Relaxed structures: Ba4AsSe2

The amount of Al in Ba4AsSe2 was varied, by putting it in place of one As atom in cells of 42 and 28 atoms. In each cell the atoms and the lattice relaxed.

Ba4AsSe2 (Cmcm), relaxed in HSE06:
{"group": "Cmcm", "cell": {"a": 4.633, "b": 15.307, "c": 15.512}, "sites": [["As", "4c", 0, 0.1143, 0.75], ["Ba", "4a", 0, 0, 0], ["Ba", "4c", 0, 0.463, 0.75], ["Ba", "8f", 0, 0.2778, 0.1267], ["Se", "8f", 0, 0.3651, 0.5615]]}

Al substituting for As in Ba4AsSe2 (Cmcm), 16.7% Al, relaxed in r2SCAN:
{"group": "Amm2", "cell": {"a": 15.587, "b": 14.021, "c": 15.286}, "sites": [["Al", "2b", 0.5, 0, 0.2381], ["As", "2a", 0, 0, 0.455], ["As", "4d", 0, 0.1669, 0.9444], ["As", "4e", 0.5, 0.1624, 0.7117], ["Ba", "2a", 0, 0, 0.7937], ["Ba", "2b", 0.5, 0, 0.8662], ["Ba", "4c", 0.1229, 0, 0.0551], ["Ba", "4c", 0.2651, 0, 0.329], ["Ba", "4c", 0.3746, 0, 0.6083], ["Ba", "4d", 0, 0.1603, 0.2985], ["Ba", "4e", 0.5, 0.1853, 0.3744], ["Ba", "8f", 0.1229, 0.1669, 0.5563], ["Ba", "8f", 0.24, 0.1667, 0.8351], ["Ba", "8f", 0.3741, 0.1681, 0.1112], ["Se", "4c", 0.1875, 0, 0.6972], ["Se", "4c", 0.3106, 0, 0.9653], ["Se", "8f", 0.185, 0.1653, 0.1984], ["Se", "8f", 0.309, 0.1693, 0.4689]]}

Al substituting for As in Ba4AsSe2 (Cmcm), 16.7% Al, relaxed in PBEsol:
{"group": "Amm2", "cell": {"a": 15.338, "b": 13.768, "c": 15.017}, "sites": [["Al", "2b", 0.5, 0, 0.2371], ["As", "2a", 0, 0, 0.4524], ["As", "4d", 0, 0.1668, 0.9439], ["As", "4e", 0.5, 0.1637, 0.7142], ["Ba", "2a", 0, 0, 0.7947], ["Ba", "2b", 0.5, 0, 0.8691], ["Ba", "4c", 0.124, 0, 0.0533], ["Ba", "4c", 0.2606, 0, 0.3297], ["Ba", "4c", 0.3746, 0, 0.6097], ["Ba", "4d", 0, 0.162, 0.2986], ["Ba", "4e", 0.5, 0.1835, 0.3772], ["Ba", "8f", 0.1237, 0.167, 0.5549], ["Ba", "8f", 0.2451, 0.1666, 0.8335], ["Ba", "8f", 0.3738, 0.1683, 0.1116], ["Se", "4c", 0.1857, 0, 0.6962], ["Se", "4c", 0.312, 0, 0.9673], ["Se", "8f", 0.1831, 0.1657, 0.1969], ["Se", "8f", 0.3098, 0.1681, 0.4697]]}

Al substituting for As in Ba4AsSe2 (Cmcm), 16.7% Al, relaxed in HSE06:
{"group": "Amm2", "cell": {"a": 15.631, "b": 13.993, "c": 15.28}, "sites": [["Al", "2b", 0.5, 0, 0.2343], ["As", "2a", 0, 0, 0.4561], ["As", "4d", 0, 0.1668, 0.9461], ["As", "4e", 0.5, 0.1619, 0.7111], ["Ba", "2a", 0, 0, 0.7935], ["Ba", "2b", 0.5, 0, 0.8659], ["Ba", "4c", 0.1229, 0, 0.0559], ["Ba", "4c", 0.2669, 0, 0.3285], ["Ba", "4c", 0.3745, 0, 0.6084], ["Ba", "4d", 0, 0.1607, 0.2982], ["Ba", "4e", 0.5, 0.1841, 0.3727], ["Ba", "8f", 0.1232, 0.1668, 0.5565], ["Ba", "8f", 0.2399, 0.1668, 0.8352], ["Ba", "8f", 0.3736, 0.1682, 0.1111], ["Se", "4c", 0.1884, 0, 0.698], ["Se", "4c", 0.3096, 0, 0.9645], ["Se", "8f", 0.1859, 0.1653, 0.1995], ["Se", "8f", 0.3092, 0.1694, 0.4685]]}

Al substituting for As in Ba4AsSe2 (Cmcm), 25% Al, relaxed in r2SCAN:
28
Lattice="2.3421 7.6453 0 -9.3602 -0.0025 0 -4.6801 -0.0013 15.7064" pbc="T T T"
Ba -4.689 0.116 0.308
Se -4.707 5.577 0.919
Se 0.029 5.604 0.907
Ba -7.068 3.401 1.933
Ba -2.301 3.445 1.939
Al -4.672 1.5 3.927
As -9.369 1.939 3.927
Ba -4.937 7.018 3.927
Ba 0.261 7.059 3.927
Ba -7.068 3.401 5.92
Ba -2.301 3.445 5.914
Se -9.331 5.601 6.946
Se -4.707 5.577 6.935
Ba -4.689 0.116 7.545
Ba -7.006 7.547 8.15
Se -7.013 2.063 8.882
Se -2.341 2.055 8.851
Ba -4.643 4.232 9.841
Ba -9.396 4.239 9.855
As -7.015 5.893 11.572
Ba -11.697 0.562 11.776
Ba -7.017 0.563 11.784
As -2.335 5.894 11.987
Ba -9.323 4.231 13.719
Ba -4.716 4.241 13.704
Se -11.694 2.062 14.678
Se -7.021 2.054 14.709
Ba -2.326 7.549 15.41

Al substituting for As in Ba4AsSe2 (Cmcm), 25% Al, relaxed in PBEsol:
28
Lattice="2.2916 7.5295 0 -9.1639 -0.0007 0 -4.582 -0.0004 15.4375" pbc="T T T"
Ba -4.591 0.089 0.201
Se -4.602 5.477 0.916
Se 0.02 5.501 0.907
Ba -6.914 3.347 1.887
Ba -2.256 3.384 1.892
Al -4.578 1.493 3.859
As -9.17 1.837 3.859
Ba -4.808 6.847 3.859
Ba 0.223 6.89 3.859
Ba -6.914 3.347 5.832
Ba -2.256 3.384 5.827
Se -9.143 5.5 6.812
Se -4.602 5.477 6.802
Ba -4.591 0.089 7.518
Ba -6.861 7.484 7.903
Se -2.293 2.049 8.731
Se -6.868 2.061 8.764
Ba -9.19 4.202 9.681
Ba -4.555 4.201 9.67
As -6.87 5.824 11.437
Ba -11.453 0.548 11.571
Ba -6.871 0.549 11.585
As -2.288 5.825 11.719
Ba -9.137 4.2 13.487
Ba -4.608 4.202 13.475
Se -6.875 2.048 14.425
Se -11.45 2.061 14.392
Ba -2.279 7.484 15.253

Al substituting for As in Ba4AsSe2 (Cmcm), 25% Al, relaxed in HSE06:
28
Lattice="2.3388 7.6409 0 -9.3455 -0.003 0 -4.6728 -0.0015 15.7464" pbc="T T T"
Ba -4.683 0.125 0.345
Se -4.701 5.578 0.917
Se 0.031 5.607 0.911
Ba -7.061 3.392 1.933
Ba -2.295 3.439 1.945
Al -4.667 1.55 3.937
As -9.351 1.949 3.937
Ba -4.912 7.035 3.937
Ba 0.246 7.092 3.937
Ba -7.061 3.392 5.94
Ba -2.295 3.439 5.928
Se -9.314 5.605 6.962
Se -4.701 5.578 6.956
Ba -4.683 0.125 7.528
Ba -6.993 7.531 8.178
Se -7.004 2.042 8.89
Se -2.335 2.038 8.863
Ba -9.384 4.232 9.873
Ba -4.633 4.221 9.86
As -7.004 5.868 11.592
Ba -11.679 0.569 11.808
Ba -7.007 0.571 11.812
As -2.332 5.869 12.028
Ba -4.711 4.234 13.747
Ba -9.306 4.219 13.76
Se -11.677 2.041 14.729
Se -7.008 2.036 14.757
Ba -2.32 7.533 15.442
